Relaxed structures: TiNbSi4

Biaxial strain was applied to TiNbSi4 in the (001) plane. Positive strain is tensile. Indices refer to the conventional cell of the ordered crystal (C2/m). The atoms and the rest of the lattice relaxed, so that the only stress is the imposed one.

TiNbSi4 (C2/m), -1.5% biaxial strain in the (001) plane, relaxed in r2SCAN (VASP):
{"group": "C2/m", "cell": {"a": 13.611, "b": 3.476, "c": 7.241, "beta": 90.07}, "sites": [["Nb", "4i", 0.1062, 0, 0.6254], ["Si", "4i", 0.0564, 0.5, 0.8775], ["Si", "4i", 0.0588, 0.5, 0.3723], ["Si", "4i", 0.2465, 0, 0.3718], ["Si", "4i", 0.2485, 0.5, 0.1225], ["Ti", "4i", 0.1041, 0, 0.1242]]}

TiNbSi4 (C2/m), -1.5% biaxial strain in the (001) plane, relaxed in PBEsol (GPAW):
{"group": "C2/m", "cell": {"a": 13.414, "b": 3.472, "c": 7.252, "beta": 90.07}, "sites": [["Nb", "4i", 0.1051, 0, 0.626], ["Si", "4i", 0.0584, 0.5, 0.878], ["Si", "4i", 0.0608, 0.5, 0.3719], ["Si", "4i", 0.2461, 0, 0.3718], ["Si", "4i", 0.2486, 0.5, 0.1224], ["Ti", "4i", 0.103, 0, 0.1238]]}

TiNbSi4 (C2/m), +1.5% biaxial strain in the (001) plane, relaxed in r2SCAN (VASP):
{"group": "C2/m", "cell": {"a": 14.026, "b": 3.582, "c": 7.106, "beta": 90.09}, "sites": [["Nb", "4i", 0.1079, 0, 0.6246], ["Si", "4i", 0.0562, 0.5, 0.8771], ["Si", "4i", 0.0581, 0.5, 0.3728], ["Si", "4i", 0.2478, 0.5, 0.1229], ["Si", "4i", 0.2484, 0, 0.3724], ["Ti", "4i", 0.1062, 0, 0.1251]]}

TiNbSi4 (C2/m), +1.5% biaxial strain in the (001) plane, relaxed in PBEsol (GPAW):
{"group": "C2/m", "cell": {"a": 13.823, "b": 3.578, "c": 7.1, "beta": 90.06}, "sites": [["Nb", "4i", 0.1066, 0, 0.6248], ["Si", "4i", 0.0584, 0.5, 0.8776], ["Si", "4i", 0.06, 0.5, 0.3723], ["Si", "4i", 0.2478, 0.5, 0.1228], ["Si", "4i", 0.2482, 0, 0.3722], ["Ti", "4i", 0.105, 0, 0.125]]}

TiNbSi4 (C2/m), +3% biaxial strain in the (001) plane, relaxed in r2SCAN (VASP):
{"group": "C2/m", "cell": {"a": 14.233, "b": 3.635, "c": 7.044, "beta": 90.1}, "sites": [["Nb", "4i", 0.1088, 0, 0.6242], ["Si", "4i", 0.0562, 0.5, 0.8768], ["Si", "4i", 0.0581, 0.5, 0.3731], ["Si", "4i", 0.2476, 0.5, 0.1231], ["Si", "4i", 0.2492, 0, 0.3726], ["Ti", "4i", 0.1072, 0, 0.1253]]}

TiNbSi4 (C2/m), +3% biaxial strain in the (001) plane, relaxed in PBEsol (GPAW):
{"group": "C2/m", "cell": {"a": 14.027, "b": 3.631, "c": 7.029, "beta": 90.07}, "sites": [["Nb", "4i", 0.1074, 0, 0.6245], ["Si", "4i", 0.0584, 0.5, 0.8774], ["Si", "4i", 0.0598, 0.5, 0.3724], ["Si", "4i", 0.2474, 0.5, 0.1229], ["Si", "4i", 0.2492, 0, 0.3725], ["Ti", "4i", 0.106, 0, 0.1253]]}

TiNbSi4 (C2/m), +3% biaxial strain in the (001) plane, other dimensions held, relaxed in r2SCAN (VASP):
{"group": "C2/m", "cell": {"a": 14.233, "b": 3.635, "c": 7.172, "beta": 90.07}, "sites": [["Nb", "4i", 0.1088, 0, 0.6242], ["Si", "4i", 0.0555, 0.5, 0.8763], ["Si", "4i", 0.0578, 0.5, 0.3735], ["Si", "4i", 0.2481, 0.5, 0.1232], ["Si", "4i", 0.2488, 0, 0.3726], ["Ti", "4i", 0.1072, 0, 0.1252]]}

TiNbSi4 (C2/m), +3% biaxial strain in the (001) plane, other dimensions held, relaxed in PBEsol (GPAW):
{"group": "C2/m", "cell": {"a": 14.027, "b": 3.631, "c": 7.173, "beta": 90.07}, "sites": [["Nb", "4i", 0.1075, 0, 0.6245], ["Si", "4i", 0.0577, 0.5, 0.8769], ["Si", "4i", 0.0596, 0.5, 0.3729], ["Si", "4i", 0.248, 0.5, 0.1231], ["Si", "4i", 0.2486, 0, 0.3725], ["Ti", "4i", 0.1059, 0, 0.1252]]}
